Crystal record: CaLaLi4Ge4 (C2/m)

This crystal was built from CaLaCu4Ge4 (C2/m; itself made from LaCu2Ge2 by substitution) by replacing Cu by Li.

The geometry is from PBE (420 eV cutoff) under symmetry constraints. Values from the machine-learned potential PET-OMAD-S follow a separate relaxation.

Computing times, on virtual CPUs of a shared Intel Xeon (Granite Rapids) server
Method | k-points | One run
PBE | 9×9×4 | 55 s on 1 CPU
r2SCAN | 9×9×4 | 4.2 min on 1 CPU
PET-OMAD-S | n/a | under 1 s on 1 CPU
One run is the wall time to compute the 10-atom cell from scratch, at fixed geometry with those k-points, plus any analysis of its bands, orbitals and charges, which differs between methods.

The density of states is a broadened average over interpolated bands, and can be 20% or more from the value at the Fermi level itself.

Property | PBE | PET-OMAD-S
Formation energy (eV/atom) | −0.541 | −0.551
Volume per atom (Å³) | 20.45 | 19.77
Bulk modulus (GPa) | n/a | 41
Density of states at E_F (states/eV per atom) | 0.31 | n/a

It has no band gap in PBE, and the states at the Fermi level are mainly Ge p.

At 0 K, PET-OMAD-S finds no imaginary vibration in a supercell of 80 atoms.

The crystal is monoclinic (C2/m). Its primitive cell in POSCAR format:
CaLaLi4Ge4
1.0
6.0853 -2.1201 0.2543
6.0853 2.1201 0.2543
-3.2375 0 7.7902
Ca Li Ge La
1 4 4 1
Direct
0 0 0.5
0.2503 0.2503 0.8709
0.7514 0.7514 0.6217
0.2486 0.2486 0.3783
0.7497 0.7497 0.1291
0.3952 0.3952 0.6952
0.6099 0.6099 0.8038
0.3901 0.3901 0.1962
0.6048 0.6048 0.3048
0 0 0